Relaxed structures: Pt3TeS3Se2

In Pt3TeS3Se2, every Pt atom was replaced by Pd or Sn. Each began in the structure of Pt3TeS3Se2, and the atoms and the lattice relaxed within its symmetry.

Pt3TeS3Se2 (P3m1), relaxed in vdW-DF2 (VASP):
{"group": "P3m1", "cell": {"a": 3.834, "c": 16.629}, "sites": [["Pt", "1a", 0, 0, 0.3204], ["Pt", "1a", 0, 0, 0.6734], ["Pt", "1a", 0, 0, 0.9962], ["S", "1c", "2/3", "1/3", 0.243], ["S", "1c", "2/3", "1/3", 0.599], ["S", "1c", "2/3", "1/3", 0.9219], ["Se", "1b", "1/3", "2/3", 0.0778], ["Se", "1b", "1/3", "2/3", 0.755], ["Te", "1b", "1/3", "2/3", 0.4133]]}

Pt3TeS3Se2 (P3m1), relaxed in r2SCAN+rVV10+SOC (our DFT code):
{"group": "P3m1", "cell": {"a": 3.695, "c": 15.478}, "sites": [["Pt", "1a", 0, 0, 0.3182], ["Pt", "1a", 0, 0, 0.6744], ["Pt", "1a", 0, 0, 0.9962], ["S", "1c", "2/3", "1/3", 0.2392], ["S", "1c", "2/3", "1/3", 0.5983], ["S", "1c", "2/3", "1/3", 0.9203], ["Se", "1b", "1/3", "2/3", 0.0802], ["Se", "1b", "1/3", "2/3", 0.7584], ["Te", "1b", "1/3", "2/3", 0.4148]]}

Pt3TeS3Se2 (P3m1), relaxed in HSE06+D3(BJ) (our DFT code):
{"group": "P3m1", "cell": {"a": 3.679, "c": 14.084}, "sites": [["Pt", "1a", 0, 0, 0.3215], ["Pt", "1a", 0, 0, 0.6705], ["Pt", "1a", 0, 0, 0.9956], ["S", "1c", "2/3", "1/3", 0.2369], ["S", "1c", "2/3", "1/3", 0.5895], ["S", "1c", "2/3", "1/3", 0.9145], ["Se", "1b", "1/3", "2/3", 0.0857], ["Se", "1b", "1/3", "2/3", 0.761], ["Te", "1b", "1/3", "2/3", 0.4249]]}

Pt3TeS3Se2 (P3m1), relaxed in optB88-vdW (CP2K):
{"group": "P3m1", "cell": {"a": 3.755, "c": 15.568}, "sites": [["Pt", "1a", 0, 0, 0.3189], ["Pt", "1a", 0, 0, 0.6725], ["Pt", "1a", 0, 0, 0.996], ["S", "1c", "2/3", "1/3", 0.2399], ["S", "1c", "2/3", "1/3", 0.5959], ["S", "1c", "2/3", "1/3", 0.9194], ["Se", "1b", "1/3", "2/3", 0.0812], ["Se", "1b", "1/3", "2/3", 0.7579], ["Te", "1b", "1/3", "2/3", 0.4183]]}

Pd3TeS3Se2 (P3m1), relaxed in rVV10 (our DFT code):
{"group": "P3m1", "cell": {"a": 3.793, "c": 14.604}, "sites": [["Pd", "1a", 0, 0, 0.3214], ["Pd", "1a", 0, 0, 0.6702], ["Pd", "1a", 0, 0, 0.9957], ["S", "1c", "2/3", "1/3", 0.2372], ["S", "1c", "2/3", "1/3", 0.5878], ["S", "1c", "2/3", "1/3", 0.9141], ["Se", "1b", "1/3", "2/3", 0.0861], ["Se", "1b", "1/3", "2/3", 0.7615], ["Te", "1b", "1/3", "2/3", 0.4261]]}

Pd3TeS3Se2 (P3m1), relaxed in vdW-DF2 (VASP):
{"group": "P3m1", "cell": {"a": 3.862, "c": 15.562}, "sites": [["Pd", "1a", 0, 0, 0.3209], ["Pd", "1a", 0, 0, 0.6709], ["Pd", "1a", 0, 0, 0.9964], ["S", "1c", "2/3", "1/3", 0.2397], ["S", "1c", "2/3", "1/3", 0.5914], ["S", "1c", "2/3", "1/3", 0.9174], ["Se", "1b", "1/3", "2/3", 0.0835], ["Se", "1b", "1/3", "2/3", 0.7586], ["Te", "1b", "1/3", "2/3", 0.4212]]}

Pd3TeS3Se2 (P3m1), relaxed in r2SCAN+rVV10+SOC (our DFT code):
{"group": "P3m1", "cell": {"a": 3.716, "c": 14.389}, "sites": [["Pd", "1a", 0, 0, 0.3215], ["Pd", "1a", 0, 0, 0.67], ["Pd", "1a", 0, 0, 0.996], ["S", "1c", "2/3", "1/3", 0.2376], ["S", "1c", "2/3", "1/3", 0.5878], ["S", "1c", "2/3", "1/3", 0.9146], ["Se", "1b", "1/3", "2/3", 0.0858], ["Se", "1b", "1/3", "2/3", 0.7608], ["Te", "1b", "1/3", "2/3", 0.4259]]}

Pd3TeS3Se2 (P3m1), relaxed in HSE06+D3(BJ) (our DFT code):
{"group": "P3m1", "cell": {"a": 3.674, "c": 13.727}, "sites": [["Pd", "1a", 0, 0, 0.3215], ["Pd", "1a", 0, 0, 0.67], ["Pd", "1a", 0, 0, 0.9955], ["S", "1c", "2/3", "1/3", 0.235], ["S", "1c", "2/3", "1/3", 0.5856], ["S", "1c", "2/3", "1/3", 0.9119], ["Se", "1b", "1/3", "2/3", 0.0881], ["Se", "1b", "1/3", "2/3", 0.7637], ["Te", "1b", "1/3", "2/3", 0.4287]]}

Sn3TeS3Se2 (P3m1), relaxed in rVV10 (our DFT code):
{"group": "P3m1", "cell": {"a": 3.868, "c": 18.241}, "sites": [["S", "1c", "2/3", "1/3", 0.2373], ["S", "1c", "2/3", "1/3", 0.5917], ["S", "1c", "2/3", "1/3", 0.9146], ["Se", "1b", "1/3", "2/3", 0.0839], ["Se", "1b", "1/3", "2/3", 0.7613], ["Sn", "1a", 0, 0, 0.3175], ["Sn", "1a", 0, 0, 0.6729], ["Sn", "1a", 0, 0, 0.9951], ["Te", "1b", "1/3", "2/3", 0.4256]]}

Sn3TeS3Se2 (P3m1), relaxed in vdW-DF2 (VASP):
{"group": "P3m1", "cell": {"a": 3.976, "c": 19.012}, "sites": [["S", "1c", "2/3", "1/3", 0.2392], ["S", "1c", "2/3", "1/3", 0.5952], ["S", "1c", "2/3", "1/3", 0.9171], ["Se", "1b", "1/3", "2/3", 0.0811], ["Se", "1b", "1/3", "2/3", 0.7594], ["Sn", "1a", 0, 0, 0.3167], ["Sn", "1a", 0, 0, 0.6736], ["Sn", "1a", 0, 0, 0.995], ["Te", "1b", "1/3", "2/3", 0.4227]]}

Sn3TeS3Se2 (P3m1), relaxed in r2SCAN+rVV10+SOC (our DFT code):
{"group": "P3m1", "cell": {"a": 3.78, "c": 18.652}, "sites": [["S", "1c", "2/3", "1/3", 0.2425], ["S", "1c", "2/3", "1/3", 0.5941], ["S", "1c", "2/3", "1/3", 0.9186], ["Se", "1b", "1/3", "2/3", 0.0805], ["Se", "1b", "1/3", "2/3", 0.7562], ["Sn", "1a", 0, 0, 0.3194], ["Sn", "1a", 0, 0, 0.6716], ["Sn", "1a", 0, 0, 0.9957], ["Te", "1b", "1/3", "2/3", 0.4215]]}

Sn3TeS3Se2 (P3m1), relaxed in HSE06+D3(BJ) (our DFT code):
{"group": "P3m1", "cell": {"a": 3.742, "c": 17.798}, "sites": [["S", "1c", "2/3", "1/3", 0.2404], ["S", "1c", "2/3", "1/3", 0.5901], ["S", "1c", "2/3", "1/3", 0.9161], ["Se", "1b", "1/3", "2/3", 0.084], ["Se", "1b", "1/3", "2/3", 0.7583], ["Sn", "1a", 0, 0, 0.3205], ["Sn", "1a", 0, 0, 0.6705], ["Sn", "1a", 0, 0, 0.996], ["Te", "1b", "1/3", "2/3", 0.4242]]}

Sn3TeS3Se2 (P3m1), relaxed in optB88-vdW (CP2K):
{"group": "P3m1", "cell": {"a": 3.892, "c": 18.178}, "sites": [["S", "1c", "2/3", "1/3", 0.2374], ["S", "1c", "2/3", "1/3", 0.5912], ["S", "1c", "2/3", "1/3", 0.9146], ["Se", "1b", "1/3", "2/3", 0.0839], ["Se", "1b", "1/3", "2/3", 0.7611], ["Sn", "1a", 0, 0, 0.3182], ["Sn", "1a", 0, 0, 0.6732], ["Sn", "1a", 0, 0, 0.9956], ["Te", "1b", "1/3", "2/3", 0.4249]]}

Pd3TeS3Se2 (P3m1), held on the lattice of Pt3TeS3Se2, relaxed in r2SCAN+D3(BJ) (our DFT code):
{"group": "P3m1", "cell": {"a": 3.698, "c": 15.271}, "sites": [["Pd", "1a", 0, 0, 0.3161], ["Pd", "1a", 0, 0, 0.6736], ["Pd", "1a", 0, 0, 0.9981], ["S", "1c", "2/3", "1/3", 0.2362], ["S", "1c", "2/3", "1/3", 0.5956], ["S", "1c", "2/3", "1/3", 0.9206], ["Se", "1b", "1/3", "2/3", 0.0838], ["Se", "1b", "1/3", "2/3", 0.7597], ["Te", "1b", "1/3", "2/3", 0.4163]]}

Pd3TeS3Se2 (P3m1), held on the lattice of Pt3TeS3Se2, relaxed in rVV10 (our DFT code):
{"group": "P3m1", "cell": {"a": 3.783, "c": 15.193}, "sites": [["Pd", "1a", 0, 0, 0.3202], ["Pd", "1a", 0, 0, 0.6709], ["Pd", "1a", 0, 0, 0.9964], ["S", "1c", "2/3", "1/3", 0.2384], ["S", "1c", "2/3", "1/3", 0.5909], ["S", "1c", "2/3", "1/3", 0.9169], ["Se", "1b", "1/3", "2/3", 0.0845], ["Se", "1b", "1/3", "2/3", 0.7595], ["Te", "1b", "1/3", "2/3", 0.4225]]}

Pd3TeS3Se2 (P3m1), held on the lattice of Pt3TeS3Se2, relaxed in vdW-DF2 (VASP):
{"group": "P3m1", "cell": {"a": 3.835, "c": 16.632}, "sites": [["Pd", "1a", 0, 0, 0.315], ["Pd", "1a", 0, 0, 0.6743], ["Pd", "1a", 0, 0, 0.999], ["S", "1c", "2/3", "1/3", 0.2382], ["S", "1c", "2/3", "1/3", 0.5991], ["S", "1c", "2/3", "1/3", 0.9241], ["Se", "1b", "1/3", "2/3", 0.0818], ["Se", "1b", "1/3", "2/3", 0.7572], ["Te", "1b", "1/3", "2/3", 0.4114]]}

Pd3TeS3Se2 (P3m1), held on the lattice of Pt3TeS3Se2, relaxed in r2SCAN+rVV10+SOC (our DFT code):
{"group": "P3m1", "cell": {"a": 3.695, "c": 15.479}, "sites": [["Pd", "1a", 0, 0, 0.313], ["Pd", "1a", 0, 0, 0.6761], ["Pd", "1a", 0, 0, 0.9986], ["S", "1c", "2/3", "1/3", 0.2342], ["S", "1c", "2/3", "1/3", 0.5989], ["S", "1c", "2/3", "1/3", 0.9218], ["Se", "1b", "1/3", "2/3", 0.0835], ["Se", "1b", "1/3", "2/3", 0.7611], ["Te", "1b", "1/3", "2/3", 0.4128]]}

Pd3TeS3Se2 (P3m1), held on the lattice of Pt3TeS3Se2, relaxed in HSE06+D3(BJ) (our DFT code):
{"group": "P3m1", "cell": {"a": 3.679, "c": 14.084}, "sites": [["Pd", "1a", 0, 0, 0.3213], ["Pd", "1a", 0, 0, 0.6698], ["Pd", "1a", 0, 0, 0.9961], ["S", "1c", "2/3", "1/3", 0.2365], ["S", "1c", "2/3", "1/3", 0.5869], ["S", "1c", "2/3", "1/3", 0.914], ["Se", "1b", "1/3", "2/3", 0.087], ["Se", "1b", "1/3", "2/3", 0.7617], ["Te", "1b", "1/3", "2/3", 0.4266]]}
